Relaxed structures: Co3Cu

Films of Co3Cu with (100) faces were cut to different thicknesses. Each has the bulk's composition, and bare surfaces. The in-plane lattice was held at the bulk's, and all atoms relaxed.

Co3Cu (I4/mmm), spin-polarized, relaxed in PBEsol (VASP):
{"group": "I4/mmm", "cell": {"a": 3.49, "c": 6.979}, "sites": [["Co", "2b", 0, 0, 0.5], ["Co", "4d", 0, 0.5, 0.25], ["Cu", "2a", 0, 0, 0]]}

The (100) surface of Co3Cu (I4/mmm), 3.5 Å film, spin-polarized, relaxed in PBEsol (VASP):
8
Lattice="3.4902 0 0 0 6.9788 0 0 0 14.7451" pbc="T T F"
Cu 1.745 3.489 6.234
Co 0 1.568 6.61
Co 0 5.41 6.61
Co 1.745 0 6.834
Co 0 3.489 7.911
Co 1.745 1.921 8.136
Co 1.745 5.058 8.136
Cu 0 0 8.511

The (100) surface of Co3Cu (I4/mmm), 5.2 Å film, spin-polarized, relaxed in PBEsol (VASP):
12
Lattice="3.4902 0 0 0 6.9788 0 0 0 16.4903" pbc="T T F"
Co 0 1.702 6.549
Cu 1.745 3.489 6.482
Co 0 5.276 6.549
Co 1.745 0 6.563
Cu 0 0 8.245
Co 1.745 1.746 8.245
Co 0 3.489 8.245
Co 1.745 5.233 8.245
Co 1.745 0 9.927
Co 0 1.702 9.942
Co 0 5.276 9.942
Cu 1.745 3.489 10.008

The (100) surface of Co3Cu (I4/mmm), 7.0 Å film, spin-polarized, relaxed in PBEsol (VASP):
16
Lattice="3.4902 0 0 0 6.9788 0 0 0 18.2354" pbc="T T F"
Cu 1.745 3.489 6.442
Co 1.745 0 6.586
Co 0 1.674 6.581
Co 0 5.305 6.581
Co 1.745 1.739 8.185
Co 0 3.489 8.17
Co 1.745 5.24 8.185
Cu 0 0 8.326
Cu 1.745 3.489 9.91
Co 1.745 0 10.066
Co 0 1.75 10.051
Co 0 5.228 10.051
Co 0 3.489 11.649
Co 1.745 1.815 11.655
Co 1.745 5.163 11.655
Cu 0 0 11.794
